Relaxed structures: FePtNi6

Biaxial strain was applied to FePtNi6 in the (110) plane. Positive strain is tensile. The atoms and the rest of the lattice relaxed, so that the only stress is the imposed one.

FePtNi6 (P4/mmm), -1% biaxial strain in the (110) plane, spin-polarized, relaxed in PBEsol (VASP):
{"group": "Cmmm", "cell": {"a": 4.969, "b": 5.058, "c": 7.002}, "sites": [["Fe", "2a", 0, 0, 0], ["Ni", "2b", 0, 0.5, 0], ["Ni", "2c", 0, 0.5, 0.5], ["Ni", "8m", 0.25, 0.25, 0.2389], ["Pt", "2d", 0, 0, 0.5]]}

FePtNi6 (P4/mmm), -0.5% biaxial strain in the (110) plane, spin-polarized, relaxed in PBEsol (VASP):
{"group": "Cmmm", "cell": {"a": 4.994, "b": 5.038, "c": 7.037}, "sites": [["Fe", "2a", 0, 0, 0], ["Ni", "2b", 0, 0.5, 0], ["Ni", "2c", 0, 0.5, 0.5], ["Ni", "8m", 0.25, 0.25, 0.239], ["Pt", "2d", 0, 0, 0.5]]}

FePtNi6 (P4/mmm), +0.5% biaxial strain in the (110) plane, spin-polarized, relaxed in PBEsol (VASP):
{"group": "Cmmm", "cell": {"a": 5.002, "b": 5.045, "c": 7.108}, "sites": [["Fe", "2a", 0, 0, 0], ["Ni", "2b", 0, 0.5, 0], ["Ni", "2c", 0, 0.5, 0.5], ["Ni", "8m", 0.25, 0.25, 0.2393], ["Pt", "2d", 0, 0, 0.5]]}

FePtNi6 (P4/mmm), +1% biaxial strain in the (110) plane, spin-polarized, relaxed in PBEsol (VASP):
{"group": "Cmmm", "cell": {"a": 4.986, "b": 5.07, "c": 7.143}, "sites": [["Fe", "2a", 0, 0, 0], ["Ni", "2b", 0, 0.5, 0], ["Ni", "2c", 0, 0.5, 0.5], ["Ni", "8m", 0.25, 0.25, 0.2394], ["Pt", "2d", 0, 0, 0.5]]}

FePtNi6 (P4/mmm), +1% biaxial strain in the (110) plane, other dimensions held, spin-polarized, relaxed in PBEsol (VASP):
{"group": "Cmmm", "cell": {"a": 5.019, "b": 5.07, "c": 7.143}, "sites": [["Fe", "2a", 0, 0, 0], ["Ni", "2b", 0, 0.5, 0], ["Ni", "2c", 0, 0.5, 0.5], ["Ni", "8m", 0.25, 0.25, 0.2394], ["Pt", "2d", 0, 0, 0.5]]}
